Crystal record: Zn3InScO6 (R3m)

Zn3InScO6 was built from Zn3InAlO6 (R3m; itself made from Zn3In2O6 by substitution) by replacing Al by Sc.

Structure relaxed by PBE in the program VASP. Also run on that structure: r2SCAN (VASP). Relaxed separately: the machine-learned potential MACE-MPA-0.

Computing times, on virtual CPUs of a shared server
Method | k-points | One run
PBE (VASP) | 9×9×9 | 4.7 min on 2 CPUs
r2SCAN (VASP) | 9×9×9 | 12 min on 12 CPUs
MACE-MPA-0 | n/a | under 1 s on 1 CPU
One run is the wall time to compute the 11-atom cell from scratch, at fixed geometry with those k-points, plus any analysis of its bands, orbitals and charges, which differs between methods.

In PBE, the valence edge lies off the points of symmetry and was only roughly located, which at times puts the hole mass 10% or more off.

Trigonal, R3m (No. 160, hexagonal axes), with a = 3.397 Å, c = 42.670 Å
O 3a (0, 0, 0.9133), 3a (0, 0, 0.0848), 3a (0, 0, 0.1962), 3a (0, 0, 0.8126), 3a (0, 0, 0.3078), 3a (0, 0, 0.6912)
Sc 3a (0, 0, 0.8632)
Zn 3a (0, 0, 0.2615), 3a (0, 0, 0.7380), 3a (0, 0, 0.1317)
In 3a (0, 0, 0.9997)

Sc has 5 O at 1.96 to 2.16 Å; Zn has 4 O at 1.98 to 2.06 Å; In has 6 O at 2.23 to 2.24 Å.

At 0 K, MACE-MPA-0 finds no imaginary vibration in a supercell of 44 atoms.

Band gap (eV): PBE gives 1.28, r2SCAN gives 1.71
Formation energy (eV/atom): PBE gives −1.898, MACE-MPA-0 gives −2.039
Volume per atom (Å³): PBE gives 12.92, MACE-MPA-0 gives 12.92
Bulk modulus (GPa): MACE-MPA-0 gives 129
Harmonic-mean electron mass (m_e): PBE gives 0.219
Harmonic-mean hole mass (m_e): PBE gives 1.48

In PBE the gap is nearly direct; the valence edge is mainly O p and Zn d; the conduction edge is mainly Zn s, O s and In s.